Relaxed structures: PdNb2S6

In PdNb2S6, one S atom in 18 (site 1 of 3) was replaced by N, P or Cl. All runs used one cell of 27 atoms, in which the atoms and the lattice relaxed.

N substituting for S (site 1 of 3) in PdNb2S6 (C2/m), 1 in 18, relaxed in r2SCAN+D3(BJ):
27
Lattice="-5.9397 -4.8581 -0.0042 5.9397 -4.8581 0.0042 -4.4694 0 8.9459" pbc="T T T"
Pd 0.187 -6.478 0.086
S -3.981 -4.854 1.123
S 1.958 -3.243 1.127
S 2.241 -6.478 1.172
N -0.362 -6.478 2.114
S -6.92 -4.827 2.115
S -0.98 -3.27 2.119
Nb -5.098 -6.478 2.62
Nb 0.818 -4.957 2.575
Nb -5.121 -3.14 2.571
S -3.993 -8.098 4.138
S -3.993 -4.857 4.138
S -3.941 -1.619 4.166
S -0.574 -8.089 4.795
S -0.574 -4.866 4.795
S -0.578 -1.619 4.836
Nb 0.52 -6.478 6.315
Nb -5.39 -4.854 6.333
Nb 0.55 -3.243 6.337
S -3.537 -6.478 6.82
S 2.369 -4.866 6.798
S -3.571 -3.231 6.794
S -0.614 -4.85 7.789
S -6.554 -3.247 7.785
S -6.382 -6.478 7.934
Pd 1.414 -4.856 8.928
Pd -4.526 -3.241 8.924

N substituting for S (site 1 of 3) in PdNb2S6 (C2/m), 1 in 18, relaxed in rVV10:
27
Lattice="-5.9713 -4.9195 0.0054 5.9713 -4.9195 -0.0054 -4.5076 0 9.0973" pbc="T T T"
Pd 0.18 -6.559 0.084
S 2.269 -6.559 1.2
S -3.979 -4.915 1.163
S 1.992 -3.284 1.157
N -0.372 -6.559 2.153
S -6.968 -4.889 2.161
S -0.996 -3.311 2.155
Nb 0.817 -5.019 2.615
Nb -5.155 -3.18 2.62
Nb -5.123 -6.559 2.669
S -4.006 -8.201 4.212
S -4.006 -4.918 4.212
S -3.958 -1.64 4.24
S -0.596 -8.191 4.872
S -0.596 -4.928 4.872
S -0.601 -1.64 4.913
Nb 0.511 -6.559 6.418
Nb -5.432 -4.915 6.445
Nb 0.54 -3.284 6.439
S -3.56 -6.559 6.936
S 2.381 -4.927 6.902
S -3.59 -3.272 6.908
S -0.652 -4.911 7.902
S -6.624 -3.289 7.908
S -6.458 -6.559 8.055
Pd 1.41 -4.917 9.069
Pd -4.561 -3.282 9.075

N substituting for S (site 1 of 3) in PdNb2S6 (C2/m), 1 in 18, relaxed in HSE06+D3(BJ):
27
Lattice="-5.6944 -4.7919 -0.052 5.6944 -4.7919 0.052 -4.2126 0 8.7848" pbc="T T T"
Pd 0.166 -6.389 0.081
S 2.2 -6.389 1.149
S -3.737 -4.784 1.063
S 1.958 -3.203 1.115
N -0.383 -6.389 2.094
S -6.662 -4.772 2.053
S -0.968 -3.214 2.105
Nb -4.844 -6.389 2.538
Nb 0.804 -4.888 2.543
Nb -4.891 -3.099 2.491
S -3.748 -7.994 4.045
S -3.748 -4.785 4.045
S -3.708 -1.597 4.069
S -0.555 -7.981 4.731
S -0.555 -4.797 4.731
S -0.549 -1.597 4.759
Nb 0.538 -6.389 6.238
Nb -5.129 -4.788 6.203
Nb 0.565 -3.199 6.255
S -3.317 -3.186 6.648
S -3.292 -6.389 6.671
S 2.377 -4.801 6.7
S -6.275 -3.201 7.65
S -0.58 -4.786 7.702
S -6.13 -6.389 7.775
Pd 1.437 -4.793 8.818
Pd -4.258 -3.193 8.766

P substituting for S (site 1 of 3) in PdNb2S6 (C2/m), 1 in 18, relaxed in r2SCAN+D3(BJ):
27
Lattice="-5.9109 -4.8793 -0.0446 5.9109 -4.8793 0.0446 -4.3852 0 8.9493" pbc="T T T"
Pd -0.005 -6.506 0.038
S 2.023 -6.506 1.147
S -3.887 -4.884 1.083
S 2.024 -3.248 1.128
S -6.827 -4.858 2.105
S -0.916 -3.274 2.149
P -0.992 -6.506 2.16
Nb -4.99 -6.506 2.589
Nb 0.941 -4.893 2.648
Nb -4.97 -3.239 2.603
S -3.886 -8.124 4.118
S -3.886 -4.887 4.118
S -3.875 -1.626 4.133
S -0.487 -8.123 4.828
S -0.487 -4.889 4.828
S -0.483 -1.626 4.835
Nb -5.288 -4.888 6.318
Nb 0.605 -6.506 6.355
Nb 0.623 -3.245 6.363
S -3.458 -6.506 6.763
S 2.44 -4.876 6.844
S -3.47 -3.256 6.799
S -6.415 -6.506 7.809
S -0.512 -4.877 7.842
S -6.423 -3.255 7.798
Pd -4.395 -3.261 8.945
Pd 1.516 -4.871 8.99

P substituting for S (site 1 of 3) in PdNb2S6 (C2/m), 1 in 18, relaxed in rVV10:
27
Lattice="-5.9722 -4.9363 -0.0355 5.9722 -4.9363 0.0355 -4.4454 0 9.0934" pbc="T T T"
Pd -0.006 -6.582 0.041
S -3.914 -4.941 1.118
S 2.058 -6.582 1.174
S 2.058 -3.287 1.153
P -1.014 -6.582 2.195
S -6.906 -4.915 2.151
S -0.934 -3.312 2.186
Nb -5.047 -6.582 2.634
Nb 0.949 -4.95 2.687
Nb -5.023 -3.277 2.652
S -3.922 -8.22 4.187
S -3.922 -4.944 4.187
S -3.913 -1.645 4.204
S -0.509 -8.218 4.902
S -0.51 -4.945 4.902
S -0.504 -1.645 4.909
Nb -5.353 -4.945 6.425
Nb 0.599 -6.582 6.452
Nb 0.62 -3.282 6.46
S -3.5 -6.582 6.87
S 2.459 -4.933 6.943
S -3.513 -3.294 6.907
S -6.509 -6.582 7.926
S -6.519 -3.293 7.915
S -0.546 -4.934 7.95
Pd 1.516 -4.928 9.125
Pd -4.456 -3.3 9.089

P substituting for S (site 1 of 3) in PdNb2S6 (C2/m), 1 in 18, relaxed in HSE06+D3(BJ):
27
Lattice="-5.6648 -4.8103 -0.0863 5.6648 -4.8103 0.0863 -4.1382 0 8.788" pbc="T T T"
Pd -0.007 -6.414 0.035
S -3.653 -4.813 1.017
S 2.009 -6.414 1.126
S 2.012 -3.204 1.104
S -6.569 -4.789 2.047
P -0.992 -6.414 2.15
S -0.904 -3.228 2.134
Nb -4.736 -6.414 2.513
Nb -4.725 -3.195 2.527
Nb 0.94 -4.822 2.613
S -3.648 -8.012 4.033
S -3.648 -4.815 4.033
S -3.644 -1.603 4.048
S -0.476 -8.008 4.751
S -0.476 -4.82 4.751
S -0.465 -1.603 4.758
Nb -5.04 -4.817 6.191
Nb 0.606 -6.414 6.27
Nb 0.625 -3.2 6.278
S -3.223 -6.414 6.623
S 2.431 -4.808 6.739
S -3.234 -3.209 6.653
S -6.156 -6.414 7.67
S -0.501 -4.808 7.744
S -6.165 -3.209 7.657
Pd -4.149 -3.215 8.783
Pd 1.516 -4.802 8.87

Cl substituting for S (site 1 of 3) in PdNb2S6 (C2/m), 1 in 18, relaxed in r2SCAN+D3(BJ):
27
Lattice="-5.9288 -4.9325 -0.07 5.9288 -4.9325 0.07 -4.358 0 8.8978" pbc="T T T"
Pd 0.018 -9.844 0.01
Pd 0.018 -3.309 0.01
S -3.883 -4.931 1.086
S 1.956 -6.577 1.162
S 2.046 -3.29 1.156
S -6.848 -4.925 2.084
Cl -1.012 -6.577 2.164
S -0.92 -3.296 2.154
Nb -5.018 -6.577 2.541
Nb 0.904 -4.867 2.645
Nb -5.025 -3.354 2.575
S -3.858 -8.217 4.031
S -3.858 -4.937 4.031
S -3.946 -1.644 4.034
S -0.43 -1.644 4.83
S -0.461 -8.233 4.857
S -0.461 -4.92 4.857
Nb -5.251 -4.923 6.263
Nb 0.678 -3.298 6.333
Nb 0.681 -6.577 6.358
S -3.442 -6.577 6.778
S 2.497 -4.935 6.82
S -3.431 -3.286 6.75
S -6.404 -6.577 7.702
S -0.438 -4.927 7.83
S -6.366 -3.294 7.76
Pd -4.4 -6.577 8.852

Cl substituting for S (site 1 of 3) in PdNb2S6 (C2/m), 1 in 18, relaxed in rVV10:
27
Lattice="-5.9776 -4.9888 -0.0631 5.9776 -4.9888 0.0631 -4.406 0 9.0429" pbc="T T T"
Pd 0.018 -9.955 0.012
Pd 0.018 -3.348 0.012
S -3.895 -4.987 1.118
S 1.986 -6.652 1.186
S 2.083 -3.328 1.181
S -6.913 -4.981 2.131
Cl -1.03 -6.652 2.203
S -0.935 -3.334 2.194
Nb -5.056 -6.652 2.587
Nb -5.064 -3.397 2.622
Nb 0.914 -4.918 2.685
S -3.881 -8.31 4.103
S -3.881 -4.994 4.103
S -3.973 -1.663 4.104
S -0.482 -8.327 4.931
S -0.482 -4.976 4.931
S -0.453 -1.663 4.902
Nb -5.309 -4.978 6.367
Nb 0.668 -3.337 6.43
Nb 0.674 -6.652 6.458
S -3.475 -6.652 6.881
S 2.513 -4.991 6.923
S -3.464 -3.324 6.86
S -6.49 -6.652 7.819
S -0.472 -4.985 7.944
S -6.449 -3.33 7.881
Pd -4.449 -6.652 8.99

Cl substituting for S (site 1 of 3) in PdNb2S6 (C2/m), 1 in 18, relaxed in HSE06+D3(BJ):
27
Lattice="-5.7073 -4.8701 -0.1005 5.7073 -4.8701 0.1005 -4.1476 0 8.7329" pbc="T T T"
Pd -5.692 -4.855 -0.093
Pd 0.015 -3.262 0.008
S -3.677 -4.869 1.032
S 1.958 -6.493 1.14
S 2.03 -3.248 1.133
S -6.626 -4.861 2.032
Cl -0.987 -6.493 2.144
S -0.918 -3.256 2.133
Nb -4.811 -6.493 2.469
Nb -4.811 -3.307 2.498
Nb 0.897 -4.81 2.598
S -3.662 -8.111 3.946
S -3.662 -4.876 3.946
S -3.737 -1.623 3.948
S -0.454 -8.128 4.778
S -0.454 -4.859 4.778
S -0.432 -1.623 4.755
Nb -5.031 -4.861 6.141
Nb 0.676 -3.256 6.242
Nb 0.677 -6.493 6.265
S -3.235 -6.493 6.635
S -3.225 -3.244 6.603
S 2.482 -4.873 6.703
S -6.176 -6.493 7.565
S -6.146 -3.252 7.615
S -0.439 -4.865 7.716
Pd -4.184 -6.493 8.696
